K5RbAu2Br4 (C2)

K5RbAu2Br4 was derived from Rb3AuBr2 (Immm) by replacing 83.3% of the Rb by K in an ordered pattern.

How was it computed?
The geometry is from HSE06 (420 eV cutoff) under symmetry constraints. Single-point runs followed with the hybrid DD-r2SCANH. Values from r2SCAN and the machine-learned potential MACE-MPA-0 follow a separate relaxation.

Computing times, on virtual CPUs of a shared Intel Xeon server
Method | k-points | One run
HSE06 | 2×2×2 | 2.5 min on 1 CPU
r2SCAN | 4×3×4 | 4 min on 1 CPU
DD-r2SCANH | 2×2×2 | 3.8 min on 2 CPUs
MACE-MPA-0 | n/a | under 1 s on 1 CPU
One run is the wall time to compute the 12-atom cell from scratch, at fixed geometry with those k-points, plus any analysis of its bands, orbitals and charges, which differs between methods. One run of DD-r2SCANH leaves out the run for its permittivity. Semilocal runs correct the energies, forces and stresses of HSE06 for a coarse k-mesh, and a single run's time leaves them out.

The formation energy's elemental references include the Br2 molecule. DD-r2SCANH is a dielectric-dependent global hybrid on r2SCAN, whose share of exact exchange is 1/ε∞. By the cell's electronic permittivity in r2SCAN, 1/ε∞ is 36.0%. The HSE06 k-mesh is coarse, which can put its gap about 0.05 eV off.

Where are the atoms?
Monoclinic, C2 (No. 5), with a = 8.300 Å, b = 14.432 Å, c = 8.299 Å, β = 109.7°
Br 4c (0.244, 0.1660, 0.254), 4c (0.246, 0.3376, 0.747)
K 2a (0, 0.9998, 0), 2b (0, 0.5008, 1/2), 2b (0, 0.8266, 1/2), 2a (0, 0.3285, 0), 2b (0, 0.1733, 1/2)
Rb 2a (0, 0.6701, 0)
Au 4c (0.256, 0.4969, 0.255)

What does the calculation predict?
Property | HSE06 | r2SCAN | MACE-MPA-0 | DD-r2SCANH
Band gap (eV) | 3.79 | 3.72 | n/a | 5.19
Formation energy (eV/atom) | −1.342 | −1.459 | −1.344 | n/a
Volume per atom (Å³) | 38.98 | 37.36 | 38.55 | n/a
Bulk modulus (GPa) | 12 | 15 | 14 | n/a
Shear modulus (GPa) | 7 | 7 | 7 | n/a
Debye temperature from elasticity (K) | 135 | 142 | 134 | n/a

In HSE06 the gap is direct in this ordered cell.

What is known of its stability?
At 0 K, PBEsol in a DFT program finds no imaginary vibration at the zone centre.